Relaxed structures: CdZnO2

In CdZnO2, a fraction x of the Zn atoms was replaced by Mg. Every composition used one cell of 16 atoms with 4 of these sites, and the atoms and the lattice relaxed.

CdZnO2 (P1), relaxed in r2SCAN (VASP):
16
Lattice="-5.6305 1.6872 -0.0031 -0.0009 6.7459 0.0006 1.0208 -3.3736 -5.8789" pbc="T T T"
Cd -4.58 1.687 -5.805
Cd -4.581 5.06 -5.805
O -3.949 0.001 -4.54
O -3.95 3.374 -4.54
Zn -1.981 -0.001 -4.386
Zn -1.981 3.372 -4.386
O -1.436 1.686 -3.461
O -1.436 5.059 -3.46
Zn 0.481 -1.689 -2.968
Zn 0.481 1.684 -2.968
O -4.786 1.685 -1.976
O -4.786 5.058 -1.976
Cd -2.606 1.689 -1.593
Cd -2.606 5.062 -1.593
O -2.144 3.375 -0.267
O -2.145 6.748 -0.267

CdZnO2 (P1), relaxed in PBEsol (GPAW):
16
Lattice="-5.5984 1.6764 -0.0122 -0.0007 6.7033 0.0003 1.0054 -3.352 -5.8487" pbc="T T T"
Cd -4.565 1.676 -5.796
Cd -4.565 5.028 -5.796
O -3.944 0 -4.545
O -3.944 3.352 -4.545
Zn -1.984 0 -4.363
Zn -1.985 3.352 -4.363
O -1.44 1.676 -3.435
O -1.44 5.027 -3.435
Zn 0.476 -1.676 -2.954
Zn 0.476 1.676 -2.954
O -4.748 1.676 -1.973
O -4.748 5.028 -1.973
Cd -2.59 1.676 -1.577
Cd -2.59 5.028 -1.577
O -2.127 3.352 -0.269
O -2.127 6.704 -0.269

Cd4MgZn3O8 (P1), relaxed in PBEsol (GPAW):
16
Lattice="-5.6004 1.6783 -0.0075 -0.0009 6.71 0.0003 1.0108 -3.3554 -5.8525" pbc="T T T"
Cd -4.559 1.679 -5.806
Cd -4.568 5.032 -5.799
O -3.945 0.001 -4.552
O -3.944 3.355 -4.544
Mg -1.983 0 -4.368
Zn -1.979 3.355 -4.345
O -1.441 1.674 -3.428
O -1.441 5.036 -3.431
Zn 0.478 -1.683 -2.968
Zn 0.476 1.683 -2.956
O -4.75 1.676 -1.973
O -4.737 5.035 -1.972
Cd -2.59 1.682 -1.571
Cd -2.577 5.029 -1.571
O -2.124 3.354 -0.269
O -2.135 6.711 -0.257

Cd2MgZnO4 (P1), relaxed in PBEsol (GPAW):
16
Lattice="-5.6027 1.6676 -0.0141 0.0114 6.7083 -0.0018 0.9992 -3.3508 -5.8558" pbc="T T T"
Cd -4.569 1.681 -5.817
Cd -4.557 5.023 -5.818
O -3.964 -0.004 -4.561
O -3.949 3.351 -4.556
Mg -2.003 -0.005 -4.378
Zn -1.988 3.344 -4.356
O -1.439 1.663 -3.439
O -1.439 5.03 -3.437
Zn 0.47 -1.677 -2.957
Mg 0.478 1.692 -2.956
O -4.747 1.674 -1.983
O -4.731 5.03 -1.975
Cd -2.588 1.667 -1.581
Cd -2.571 5.028 -1.57
O -2.125 3.343 -0.275
O -2.114 6.705 -0.26

Cd4Mg3ZnO8 (P1), relaxed in PBEsol (GPAW):
16
Lattice="-5.6103 1.6832 -0.0035 -0.0008 6.7304 0.0003 1.0167 -3.3656 -5.8457" pbc="T T T"
Cd -4.571 1.69 -5.792
Cd -4.559 5.041 -5.795
O -3.958 0 -4.54
O -3.952 3.366 -4.535
Mg -1.988 3.363 -4.356
Mg -1.992 0.002 -4.348
O -1.436 1.683 -3.435
O -1.448 5.048 -3.426
Zn 0.474 -1.684 -2.948
Mg 0.479 1.684 -2.948
O -4.741 1.682 -1.967
O -4.745 5.049 -1.961
Cd -2.577 1.678 -1.575
Cd -2.581 5.053 -1.561
O -2.138 3.362 -0.264
O -2.124 6.734 -0.264

CdMgO2 (P1), relaxed in r2SCAN (VASP):
16
Lattice="-5.6213 1.6834 -0.0068 -0.0001 6.7334 0.0001 1.015 -3.3668 -5.8761" pbc="T T T"
Cd -4.568 1.683 -5.819
Cd -4.568 5.05 -5.819
O -3.954 0 -4.532
O -3.954 3.367 -4.532
Mg -1.996 0 -4.381
Mg -1.996 3.366 -4.381
O -1.432 1.683 -3.47
O -1.432 5.05 -3.47
Mg 0.474 -1.684 -2.96
Mg 0.474 1.683 -2.96
O -4.773 1.683 -1.991
O -4.773 5.05 -1.991
Cd -2.588 1.684 -1.593
Cd -2.588 5.051 -1.593
O -2.146 3.367 -0.257
O -2.146 6.734 -0.257

CdMgO2 (P1), relaxed in PBEsol (GPAW):
16
Lattice="-5.6202 1.687 0.0002 -0.0004 6.7466 0.0002 1.0222 -3.3736 -5.8328" pbc="T T T"
Cd -4.566 1.687 -5.774
Cd -4.566 5.06 -5.774
O -3.964 0 -4.519
O -3.964 3.373 -4.519
Mg -1.998 0 -4.348
Mg -1.998 3.373 -4.348
O -1.438 1.687 -3.428
O -1.438 5.06 -3.428
Mg 0.48 1.686 -2.928
Mg 0.48 5.06 -2.928
O -4.749 1.687 -1.953
O -4.749 5.06 -1.953
Cd -2.583 1.687 -1.568
Cd -2.583 5.06 -1.568
O -2.131 3.373 -0.268
O -2.131 6.747 -0.268
